Relaxed structures: Sc3Ni2Ga

In Sc3Ni2Ga, every Sc atom was replaced by Ti, Zr or Hf. Each began in the structure of Sc3Ni2Ga, and the atoms and the lattice relaxed within its symmetry.

Sc3Ni2Ga (P4/mmm), relaxed in BEEF-vdW (VASP):
{"group": "P4/mmm", "cell": {"a": 3.21, "c": 9.914}, "sites": [["Ga", "1d", 0.5, 0.5, 0.5], ["Ni", "2h", 0.5, 0.5, 0.1626], ["Sc", "1a", 0, 0, 0], ["Sc", "2g", 0, 0, 0.3156]]}

Sc3Ni2Ga (P4/mmm), relaxed in HSE06 (our DFT code):
{"group": "P4/mmm", "cell": {"a": 3.186, "c": 9.915}, "sites": [["Ga", "1d", 0.5, 0.5, 0.5], ["Ni", "2h", 0.5, 0.5, 0.1639], ["Sc", "1a", 0, 0, 0], ["Sc", "2g", 0, 0, 0.3155]]}

Sc3Ni2Ga (P4/mmm), relaxed in HISS (our DFT code):
{"group": "P4/mmm", "cell": {"a": 3.183, "c": 9.877}, "sites": [["Ga", "1d", 0.5, 0.5, 0.5], ["Ni", "2h", 0.5, 0.5, 0.1656], ["Sc", "1a", 0, 0, 0], ["Sc", "2g", 0, 0, 0.3161]]}

Ti3Ni2Ga (P4/mmm), relaxed in PBEsol (our DFT code):
{"group": "P4/mmm", "cell": {"a": 2.864, "c": 10.12}, "sites": [["Ga", "1d", 0.5, 0.5, 0.5], ["Ni", "2h", 0.5, 0.5, 0.1441], ["Ti", "1a", 0, 0, 0], ["Ti", "2g", 0, 0, 0.3129]]}

Ti3Ni2Ga (P4/mmm), relaxed in BEEF-vdW (VASP):
{"group": "P4/mmm", "cell": {"a": 2.911, "c": 10.235}, "sites": [["Ga", "1d", 0.5, 0.5, 0.5], ["Ni", "2h", 0.5, 0.5, 0.1448], ["Ti", "1a", 0, 0, 0], ["Ti", "2g", 0, 0, 0.3137]]}

Ti3Ni2Ga (P4/mmm), relaxed in HSE06 (our DFT code):
{"group": "P4/mmm", "cell": {"a": 2.883, "c": 10.221}, "sites": [["Ga", "1d", 0.5, 0.5, 0.5], ["Ni", "2h", 0.5, 0.5, 0.1381], ["Ti", "1a", 0, 0, 0], ["Ti", "2g", 0, 0, 0.3103]]}

Ti3Ni2Ga (P4/mmm), relaxed in HISS (our DFT code):
{"group": "P4/mmm", "cell": {"a": 2.864, "c": 10.278}, "sites": [["Ga", "1d", 0.5, 0.5, 0.5], ["Ni", "2h", 0.5, 0.5, 0.1358], ["Ti", "1a", 0, 0, 0], ["Ti", "2g", 0, 0, 0.31]]}

Zr3Ni2Ga (P4/mmm), unstable to distortion according to a learned potential, relaxed in PBEsol (our DFT code):
{"group": "P4/mmm", "cell": {"a": 3.088, "c": 10.485}, "sites": [["Ga", "1d", 0.5, 0.5, 0.5], ["Ni", "2h", 0.5, 0.5, 0.1444], ["Zr", "1a", 0, 0, 0], ["Zr", "2g", 0, 0, 0.3156]]}

Zr3Ni2Ga (P4/mmm), unstable to distortion according to a learned potential, relaxed in BEEF-vdW (VASP):
{"group": "P4/mmm", "cell": {"a": 3.144, "c": 10.606}, "sites": [["Ga", "1d", 0.5, 0.5, 0.5], ["Ni", "2h", 0.5, 0.5, 0.1455], ["Zr", "1a", 0, 0, 0], ["Zr", "2g", 0, 0, 0.3165]]}

Zr3Ni2Ga (P4/mmm), unstable to distortion according to a learned potential, relaxed in HSE06 (our DFT code):
{"group": "P4/mmm", "cell": {"a": 3.116, "c": 10.56}, "sites": [["Ga", "1d", 0.5, 0.5, 0.5], ["Ni", "2h", 0.5, 0.5, 0.1396], ["Zr", "1a", 0, 0, 0], ["Zr", "2g", 0, 0, 0.3149]]}

Zr3Ni2Ga (P4/mmm), unstable to distortion according to a learned potential, relaxed in HISS (our DFT code):
{"group": "P4/mmm", "cell": {"a": 3.113, "c": 10.554}, "sites": [["Ga", "1d", 0.5, 0.5, 0.5], ["Ni", "2h", 0.5, 0.5, 0.1385], ["Zr", "1a", 0, 0, 0], ["Zr", "2g", 0, 0, 0.3149]]}

Hf3Ni2Ga (P4/mmm), relaxed in PBEsol (our DFT code):
{"group": "P4/mmm", "cell": {"a": 3.054, "c": 10.446}, "sites": [["Ga", "1d", 0.5, 0.5, 0.5], ["Hf", "1a", 0, 0, 0], ["Hf", "2g", 0, 0, 0.3141], ["Ni", "2h", 0.5, 0.5, 0.1463]]}

Hf3Ni2Ga (P4/mmm), relaxed in BEEF-vdW (VASP):
{"group": "P4/mmm", "cell": {"a": 3.104, "c": 10.557}, "sites": [["Ga", "1d", 0.5, 0.5, 0.5], ["Hf", "1a", 0, 0, 0], ["Hf", "2g", 0, 0, 0.3145], ["Ni", "2h", 0.5, 0.5, 0.1469]]}

Hf3Ni2Ga (P4/mmm), relaxed in HSE06 (our DFT code):
{"group": "P4/mmm", "cell": {"a": 3.092, "c": 10.521}, "sites": [["Ga", "1d", 0.5, 0.5, 0.5], ["Hf", "1a", 0, 0, 0], ["Hf", "2g", 0, 0, 0.3128], ["Ni", "2h", 0.5, 0.5, 0.142]]}

Hf3Ni2Ga (P4/mmm), relaxed in HISS (our DFT code):
{"group": "P4/mmm", "cell": {"a": 3.086, "c": 10.506}, "sites": [["Ga", "1d", 0.5, 0.5, 0.5], ["Hf", "1a", 0, 0, 0], ["Hf", "2g", 0, 0, 0.3128], ["Ni", "2h", 0.5, 0.5, 0.1408]]}

Ti3Ni2Ga (P4/mmm), held on the lattice of Sc3Ni2Ga, spin-polarized, relaxed in r2SCAN (our DFT code):
{"group": "P4/mmm", "cell": {"a": 3.184, "c": 9.849}, "sites": [["Ga", "1d", 0.5, 0.5, 0.5], ["Ni", "2h", 0.5, 0.5, 0.1378], ["Ti", "1a", 0, 0, 0], ["Ti", "2g", 0, 0, 0.3096]]}

Ti3Ni2Ga (P4/mmm), held on the lattice of Sc3Ni2Ga, spin-polarized, relaxed in PBEsol (our DFT code):
{"group": "P4/mmm", "cell": {"a": 3.158, "c": 9.766}, "sites": [["Ga", "1d", 0.5, 0.5, 0.5], ["Ni", "2h", 0.5, 0.5, 0.1443], ["Ti", "1a", 0, 0, 0], ["Ti", "2g", 0, 0, 0.3085]]}

Ti3Ni2Ga (P4/mmm), held on the lattice of Sc3Ni2Ga, spin-polarized, relaxed in BEEF-vdW (VASP) (doubtful):
{"group": "P4/mmm", "cell": {"a": 3.21, "c": 9.915}, "sites": [["Ga", "1d", 0.5, 0.5, 0.5], ["Ni", "2h", 0.5, 0.5, 0.1407], ["Ti", "1a", 0, 0, 0], ["Ti", "2g", 0, 0, 0.3111]]}

Ti3Ni2Ga (P4/mmm), held on the lattice of Sc3Ni2Ga, spin-polarized, relaxed in HSE06 (our DFT code):
{"group": "P4/mmm", "cell": {"a": 3.185, "c": 9.917}, "sites": [["Ga", "1d", 0.5, 0.5, 0.5], ["Ni", "2h", 0.5, 0.5, 0.1432], ["Ti", "1a", 0, 0, 0], ["Ti", "2g", 0, 0, 0.3119]]}

Ti3Ni2Ga (P4/mmm), held on the lattice of Sc3Ni2Ga, spin-polarized, relaxed in HISS (our DFT code) (doubtful):
{"group": "P4/mmm", "cell": {"a": 3.183, "c": 9.877}, "sites": [["Ga", "1d", 0.5, 0.5, 0.5], ["Ni", "2h", 0.5, 0.5, 0.1388], ["Ti", "1a", 0, 0, 0], ["Ti", "2g", 0, 0, 0.3049]]}
